Orthorhombic RbNa2Bi from first principles

This crystal was built from RbNa2Bi (Fm-3m) by relaxing it anew from a structure of space group Cmcm.

The geometry is from PBEsol (GPAW, 500 eV cutoff) under symmetry constraints. Single-point runs followed with TASK (VASP). Values from the machine-learned potential MACE-MPA-0 follow a separate relaxation.

Computing times, on virtual CPUs of a shared Intel Xeon server
Method | k-points | One run
PBEsol (GPAW) | 7×7×4 | 4.9 min on 2 CPUs
TASK (VASP) | 7×7×4 | not given
HSE06 (VASP) | 6×6×4 | not given
MACE-MPA-0 | n/a | under 1 s on 1 CPU
One run is the wall time to compute the 8-atom cell from scratch, at fixed geometry with those k-points, plus any analysis of its bands, orbitals and charges, which differs between methods. HSE06 (VASP) takes its exact exchange from every second k-point along each axis.

Spin-orbit coupling is left out of the properties listed below, though the crystal holds Bi. TASK is a meta-GGA for band gaps, whose exchange depends strongly on the kinetic energy density, with LDA correlation. The density of states is a broadened average over interpolated bands, and can be 20% or more from the value at the Fermi level itself.

Property | PBEsol | MACE-MPA-0 | TASK
Band gap (eV) | 0.00 | n/a | 0.95
Formation energy (eV/atom) | −0.358 | −0.363 | n/a
Volume per atom (Å³) | 40.08 | 42.36 | n/a
Bulk modulus (GPa) | 9 | 9 | n/a
Density of states at E_F (states/eV per atom) | 0.14 | n/a | n/a
Shear modulus (GPa) | 4 | 6 | n/a
Debye temperature from elasticity (K) | 109 | 125 | n/a
Highest phonon at Γ (cm⁻¹) | 178 | 159 | n/a

It has no band gap in PBEsol, and the states at the Fermi level are mainly Bi p. It has none in HSE06 either.

At 0 K, PBEsol finds no imaginary vibration at the zone centre. In PBEsol another structure, of space group Fm-3m, lies 26 meV/atom lower.

{"space_group": "Cmcm (No. 63)", "abc_angstrom": [5.404, 13.133, 9.036], "angles": [90, 90, 90], "sites": [["Na", "8f", 0, 0.6758, 0.0612], ["Rb", "4c", 0, 0.0736, 0.75], ["Bi", "4c", 0, 0.207, 0.25]]}